Tetragonal LiKSSe4 from first principles

This crystal was derived from LiAgSO4 (I-4) by replacing Ag by K, then replacing O by Se.

Method
r2SCAN: meta-GGA DFT (our DFT code), gave the structure
HSE06: hybrid DFT (our DFT code), at the r2SCAN geometry

Computing times, on virtual CPUs of a shared AMD EPYC server
Method | k-points | One run
r2SCAN (our DFT code) | 5×5×5 | 50 s on 1 CPU
MS-B86bl (VASP) | 5×5×5 | not given
HSE06 (our DFT code) | 3×3×3 | 49 s on 1 CPU
HISS (our DFT code) | 3×3×3 | 55 s on 1 CPU
One run is the wall time to compute the 7-atom cell from scratch, at fixed geometry with those k-points, plus any analysis of its bands, orbitals and charges, which differs between methods.

The cell's proportions changed by 44% as it relaxed. A machine-learned potential finds that this structure, once disturbed, distorts and gains at least 173 meV per atom. The formation energy's elemental references include the S8 molecule.

Structure
The crystal is tetragonal (I-4). Its primitive cell in JSON:
{"lattice_angstrom": [[-3.7387, 3.7387, 3.837], [3.7387, -3.7387, 3.837], [3.7387, 3.7387, -3.837]], "species": ["Li", "Se", "Se", "Se", "Se", "S", "K"], "fractional": [[0.0, 0.0, 0.0], [0.9662, 0.3845, 0.1521], [0.6155, 0.7676, 0.5817], [0.2324, 0.8141, 0.8479], [0.1859, 0.0338, 0.4183], [0.25, 0.75, 0.5], [0.5, 0.5, 0.0]]}

Stability
At 0 K, r2SCAN finds it unstable, with imaginary vibration at the zone centre (down to 31i cm⁻¹).

Properties
Property | r2SCAN | HSE06
Band gap (eV) | 1.16 | 1.81
Formation energy (eV/atom) | −0.372 | n/a
Volume per atom (Å³) | 30.65 | n/a

In r2SCAN the gap is direct; the valence edge is mainly Se p; the conduction edge is mainly Se p. MS-B86bl in the program VASP disagrees on the volume per atom, giving 33.81 Å³. Local-orbital PBEsol in the program CP2K disagrees on the band gap, giving 0.70 eV. r2SCAN+D4 in our DFT code has no result, as its dispersion term jumps near this geometry. The machine-learned potential SevenNet-l3i5 has no result, as it relaxes the crystal to another structure.